Relaxed structures: AuSn2Sb

In AuSn2Sb, a fraction x of the Sb atoms was replaced by Bi. Every composition used one cell of 12 atoms with 3 of these sites, and the atoms and the lattice relaxed.

AuSn2Sb (C2/m), relaxed in r2SCAN:
{"group": "C2/m", "cell": {"a": 7.296, "b": 4.193, "c": 7.166, "beta": 109.77}, "sites": [["Au", "2a", 0, 0, 0], ["Sb", "2d", 0, 0.5, 0.5], ["Sn", "4i", 0.2416, 0.5, 0.2249]]}

AuSn2Sb (C2/m), relaxed in PBEsol:
{"group": "C2/m", "cell": {"a": 7.258, "b": 4.163, "c": 7.076, "beta": 109.92}, "sites": [["Au", "2a", 0, 0, 0], ["Sb", "2d", 0, 0.5, 0.5], ["Sn", "4i", 0.2404, 0.5, 0.2219]]}

AuSn2Sb (C2/m), relaxed in HSE06:
{"group": "C2/m", "cell": {"a": 7.303, "b": 4.189, "c": 7.145, "beta": 109.84}, "sites": [["Au", "2a", 0, 0, 0], ["Sb", "2d", 0, 0.5, 0.5], ["Sn", "4i", 0.2418, 0.5, 0.226]]}

AuSn2Sb (C2/m), relaxed in HISS:
{"group": "C2/m", "cell": {"a": 7.269, "b": 4.173, "c": 7.139, "beta": 109.8}, "sites": [["Au", "2a", 0, 0, 0], ["Sb", "2d", 0, 0.5, 0.5], ["Sn", "4i", 0.2422, 0.5, 0.227]]}

Au3Sn6BiSb2 (C2/m), relaxed in PBEsol:
{"group": "C2/m", "cell": {"a": 7.339, "b": 12.56, "c": 7.054, "beta": 110.02}, "sites": [["Au", "2b", 0, 0.5, 0], ["Au", "4g", 0, 0.1625, 0], ["Bi", "2c", 0, 0, 0.5], ["Sb", "4h", 0, 0.3331, 0.5], ["Sn", "4i", 0.2483, 0, 0.2192], ["Sn", "8j", 0.2339, 0.3291, 0.2158]]}

Au3Sn6BiSb2 (C2/m), relaxed in HSE06:
{"group": "C2/m", "cell": {"a": 7.391, "b": 12.684, "c": 7.098, "beta": 110.17}, "sites": [["Au", "2b", 0, 0.5, 0], ["Au", "4g", 0, 0.1623, 0], ["Bi", "2c", 0, 0, 0.5], ["Sb", "4h", 0, 0.3336, 0.5], ["Sn", "4i", 0.2494, 0.5, 0.7774], ["Sn", "8j", 0.2344, 0.3285, 0.2194]]}

Au3Sn6BiSb2 (C2/m), relaxed in HISS:
{"group": "C2/m", "cell": {"a": 7.358, "b": 12.641, "c": 7.089, "beta": 110.16}, "sites": [["Au", "2b", 0, 0.5, 0], ["Au", "4g", 0, 0.1623, 0], ["Bi", "2c", 0, 0, 0.5], ["Sb", "4h", 0, 0.3337, 0.5], ["Sn", "4i", 0.2488, 0.5, 0.7765], ["Sn", "8j", 0.2345, 0.3283, 0.2203]]}

Au3Sn6Bi2Sb (C2/m), relaxed in PBEsol:
{"group": "C2/m", "cell": {"a": 7.39, "b": 12.633, "c": 7.06, "beta": 110.07}, "sites": [["Au", "2a", 0, 0, 0], ["Au", "4g", 0, 0.3297, 0], ["Bi", "4h", 0, 0.1668, 0.5], ["Sb", "2d", 0, 0.5, 0.5], ["Sn", "4i", 0.228, 0.5, 0.2109], ["Sn", "8j", 0.2415, 0.1625, 0.2124]]}

AuSn2Bi (C2/m), relaxed in r2SCAN:
{"group": "C2/m", "cell": {"a": 7.461, "b": 4.276, "c": 7.16, "beta": 110.13}, "sites": [["Au", "2a", 0, 0, 0], ["Bi", "2d", 0, 0.5, 0.5], ["Sn", "4i", 0.2358, 0.5, 0.2087]]}

AuSn2Bi (C2/m), relaxed in PBEsol:
{"group": "C2/m", "cell": {"a": 7.384, "b": 4.222, "c": 7.14, "beta": 109.82}, "sites": [["Au", "2a", 0, 0, 0], ["Bi", "2d", 0, 0.5, 0.5], ["Sn", "4i", 0.235, 0.5, 0.2063]]}

AuSn2Bi (C2/m), relaxed in HSE06:
{"group": "C2/m", "cell": {"a": 7.504, "b": 4.29, "c": 7.077, "beta": 110.47}, "sites": [["Au", "2a", 0, 0, 0], ["Bi", "2d", 0, 0.5, 0.5], ["Sn", "4i", 0.2356, 0.5, 0.2085]]}

AuSn2Bi (C2/m), relaxed in HISS:
{"group": "C2/m", "cell": {"a": 7.488, "b": 4.274, "c": 7.052, "beta": 110.49}, "sites": [["Au", "2a", 0, 0, 0], ["Bi", "2d", 0, 0.5, 0.5], ["Sn", "4i", 0.2356, 0.5, 0.209]]}
